Relaxed structures: CaPS3

In CaPS3, one P atom in 8 was replaced by C or Ge. All runs used one cell of 40 atoms, in which the atoms and the lattice relaxed.

C substituting for P in CaPS3 (P21/c), 1 in 8, spin-polarized, relaxed in HSE06:
40
Lattice="6.6234 7.3066 -0.0442 -6.5528 7.2437 0.0503 -6.3259 -0.0262 9.2762" pbc="T T T"
S -2.071 5.078 0.371
S -2.011 12.343 0.462
S -0.905 1.407 0.579
P 0.487 2.876 0.608
S -0.928 8.693 0.646
P 0.525 10.105 0.629
Ca -2.877 2.762 2.182
S -4.031 7.317 2.263
S 2.557 7.41 2.27
Ca -2.931 10.073 2.331
S 0.855 3.684 2.413
Ca -0.142 6.429 2.377
S 0.988 10.931 2.408
Ca -6.773 6.401 2.469
S -2.193 5.006 4.002
P -3.597 6.463 4.029
P 3.043 6.615 4.056
S -2.147 12.354 4.054
S -7.844 8.513 4.249
S -1.041 8.679 4.216
S 1.405 5.938 5.045
S -5.207 5.838 5.083
C -9.278 7.874 5.134
P -2.662 8.047 5.244
S -4.086 9.487 5.253
S -3.918 1.9 5.551
S -8.955 7.287 6.802
Ca -6.166 8.159 6.838
S -7.162 3.562 6.872
Ca 0.48 8.08 6.95
S -7.149 10.881 6.91
Ca -3.305 4.506 6.998
S -2.246 7.217 7.029
Ca -3.319 11.756 6.964
P -6.757 4.427 8.643
S -5.35 5.878 8.621
P -6.716 11.686 8.706
S -5.273 13.1 8.694
S -4.208 9.459 8.825
S -4.198 2.26 8.868

C substituting for P in CaPS3 (P21/c), 1 in 8, spin-polarized, relaxed in PBEsol:
40
Lattice="6.5001 7.2068 -0.037 -6.4468 7.1591 0.0226 -6.193 -0.0319 9.0288" pbc="T T T"
S -2.069 5.043 0.37
S -2.052 12.196 0.446
S -0.942 1.359 0.547
P 0.481 2.804 0.606
S -0.949 8.541 0.586
P 0.509 9.961 0.614
S -3.936 7.234 2.108
S 2.546 7.307 2.146
Ca -2.833 2.739 2.176
Ca -0.124 6.339 2.294
Ca -2.873 9.947 2.271
S 0.842 3.623 2.419
Ca -6.651 6.332 2.357
S 0.936 10.799 2.41
S -2.105 4.93 3.913
P -3.532 6.378 3.894
P 2.996 6.527 3.961
S -2.069 12.185 3.974
S -7.663 8.428 4.144
S -0.968 8.594 4.088
S -5.158 5.739 4.934
S 1.337 5.825 4.922
C -9.13 7.823 5.013
P -2.603 7.959 5.117
S -4.043 9.395 5.085
S -3.925 1.96 5.235
S -7.006 3.504 6.609
S -7.006 10.724 6.632
S -8.818 7.191 6.672
Ca -6.059 8.03 6.681
Ca 0.492 7.977 6.74
Ca -3.247 4.407 6.753
Ca -3.251 11.615 6.775
S -2.208 7.104 6.906
P -6.614 4.369 8.394
S -5.186 5.809 8.415
P -6.607 11.54 8.442
S -5.161 12.964 8.481
S -4.075 2.165 8.586
S -4.072 9.313 8.571

C substituting for P in CaPS3 (P21/c), 1 in 8, spin-polarized, relaxed in r2SCAN:
40
Lattice="6.5911 7.2957 -0.0447 -6.533 7.2438 0.0441 -6.2972 -0.0251 9.243" pbc="T T T"
S -2.077 5.079 0.374
S -2.036 12.33 0.459
S -0.916 1.397 0.579
P 0.486 2.86 0.609
S -0.934 8.673 0.634
P 0.518 10.092 0.624
Ca -2.863 2.763 2.198
S -4.015 7.314 2.237
S 2.548 7.402 2.252
Ca -2.918 10.063 2.324
S 0.856 3.674 2.416
Ca -6.751 6.4 2.444
Ca -0.145 6.417 2.362
S 0.972 10.923 2.408
S -2.179 5.001 3.993
P -3.589 6.458 4.008
P 3.024 6.606 4.044
S -2.14 12.345 4.044
S -7.796 8.518 4.239
S -1.022 8.676 4.197
S 1.38 5.925 5.029
S -5.206 5.832 5.059
C -9.247 7.888 5.123
P -2.649 8.048 5.228
S -4.076 9.49 5.228
S -3.93 1.938 5.465
S -7.135 3.56 6.836
S -8.918 7.281 6.794
Ca -6.143 8.152 6.823
Ca -3.304 4.49 6.949
Ca 0.48 8.082 6.911
S -7.131 10.867 6.867
Ca -3.315 11.756 6.94
S -2.239 7.207 7.012
P -6.731 4.427 8.61
S -5.318 5.876 8.596
P -6.707 11.681 8.666
S -5.266 13.103 8.662
S -4.172 2.242 8.824
S -4.18 9.453 8.786

Ge substituting for P in CaPS3 (P21/c), 1 in 8, spin-polarized, relaxed in HSE06:
40
Lattice="6.5876 7.3199 0.0062 -6.645 7.3713 -0.0148 -6.2719 0.019 9.2738" pbc="T T T"
S -2.138 12.434 0.418
S -2.101 5.049 0.486
S -0.949 1.44 0.616
P 0.473 2.884 0.606
S -0.976 8.797 0.623
P 0.442 10.243 0.59
S 2.508 7.326 2.229
S -4.041 7.388 2.23
Ca -3.012 10.121 2.246
Ca -6.791 6.533 2.318
Ca -0.264 6.477 2.313
Ca -2.958 2.793 2.366
S 0.918 3.739 2.375
S 0.887 11.093 2.358
S -2.217 5.127 4.029
P 2.929 6.406 3.957
P -3.638 6.573 4.029
S -2.229 12.427 3.962
S -7.606 8.818 4.078
S -1.066 8.759 4.197
S 1.361 5.841 5.068
S -5.268 5.967 5.054
P -2.69 8.159 5.238
S -4.216 2.344 5.267
S -4.098 9.611 5.256
Ge -9.251 8.287 5.358
S -7.213 3.664 6.9
Ca -6.126 8.223 6.918
Ca 0.456 8.274 6.947
S -7.245 10.979 6.869
Ca -3.356 4.556 6.954
S -2.267 7.314 7.018
Ca -3.335 11.901 7.032
S -8.801 7.226 7.161
S -5.351 5.936 8.649
P -6.801 11.831 8.643
S -5.39 13.285 8.588
P -6.764 4.485 8.683
S -4.182 2.274 8.847
S -4.22 9.62 8.827

Ge substituting for P in CaPS3 (P21/c), 1 in 8, spin-polarized, relaxed in PBEsol:
40
Lattice="6.4645 7.2036 0.0053 -6.5428 7.2739 -0.0146 -6.1656 0.0275 9.054" pbc="T T T"
S -2.17 12.278 0.405
S -2.119 4.999 0.492
S -0.978 1.382 0.583
P 0.461 2.82 0.604
S -1.011 8.635 0.574
P 0.422 10.08 0.585
S 2.476 7.22 2.107
S -3.977 7.286 2.106
Ca -2.971 9.986 2.205
Ca -2.926 2.748 2.308
Ca -6.697 6.446 2.271
Ca -0.247 6.385 2.274
S 0.888 3.684 2.388
S 0.834 10.935 2.369
P 2.887 6.334 3.879
P -3.594 6.464 3.917
S -2.185 12.212 3.901
S -2.158 5.022 3.963
S -7.424 8.742 3.981
S -1.013 8.665 4.089
S -5.237 5.854 4.944
S 1.276 5.735 4.958
S -4.169 2.361 5.106
P -2.652 8.056 5.128
S -4.076 9.505 5.098
Ge -9.112 8.172 5.227
S -7.118 10.833 6.624
S -7.087 3.614 6.669
Ca -6.043 8.111 6.745
Ca -3.304 4.491 6.794
Ca 0.451 8.134 6.755
Ca -3.299 11.734 6.84
S -2.249 7.211 6.923
S -8.678 7.138 7.073
P -6.704 11.686 8.419
S -5.279 13.138 8.41
P -6.667 4.439 8.467
S -5.236 5.888 8.473
S -4.074 2.212 8.629
S -4.117 9.46 8.61

Ge substituting for P in CaPS3 (P21/c), 1 in 8, spin-polarized, relaxed in r2SCAN:
40
Lattice="6.5581 7.3083 0.0009 -6.6175 7.3617 -0.0097 -6.2522 0.0197 9.2506" pbc="T T T"
S -2.149 12.419 0.414
S -2.109 5.044 0.489
S -0.951 1.426 0.614
P 0.474 2.871 0.607
S -0.98 8.773 0.615
P 0.442 10.222 0.59
S 2.497 7.32 2.209
S -4.032 7.38 2.214
Ca -2.996 10.107 2.247
Ca -6.773 6.52 2.322
Ca -0.26 6.465 2.312
Ca -2.949 2.784 2.358
S 0.916 3.733 2.379
S 0.876 11.075 2.363
S -2.207 5.11 4.022
P 2.917 6.41 3.953
P -3.633 6.558 4.015
S -2.224 12.398 3.959
S -7.554 8.816 4.079
S -1.05 8.752 4.185
S -5.267 5.953 5.043
S 1.331 5.835 5.053
S -4.201 2.357 5.246
P -2.679 8.151 5.229
S -4.091 9.605 5.238
Ge -9.221 8.269 5.337
S -7.217 10.968 6.837
S -7.192 3.656 6.874
Ca -3.348 4.551 6.938
Ca -6.11 8.214 6.897
Ca 0.461 8.256 6.914
S -2.259 7.302 7.011
Ca -3.334 11.889 7.004
S -8.776 7.223 7.156
S -5.332 5.935 8.631
P -6.783 11.822 8.618
S -5.368 13.278 8.575
P -6.749 4.482 8.659
S -4.156 2.264 8.823
S -4.193 9.601 8.805
